Relaxed structures: ZrInC2

In ZrInC2, a fraction x of the Zr atoms was replaced by Hf. Every composition used one cell of 12 atoms with 3 of these sites, and the atoms and the lattice relaxed.

ZrInC2 (P2/m), relaxed in PBEsol (GPAW):
{"group": "P2/m", "cell": {"a": 5.648, "b": 3.389, "c": 8.246, "beta": 91.63}, "sites": [["C", "1a", 0, 0, 0], ["C", "1e", 0.5, 0.5, 0], ["C", "2m", 0.3505, 0, 0.3374], ["C", "2n", 0.1832, 0.5, 0.6723], ["In", "1c", 0, 0, 0.5], ["In", "2n", 0.1727, 0.5, 0.1704], ["Zr", "1h", 0.5, 0.5, 0.5], ["Zr", "2m", 0.3262, 0, 0.8334]]}
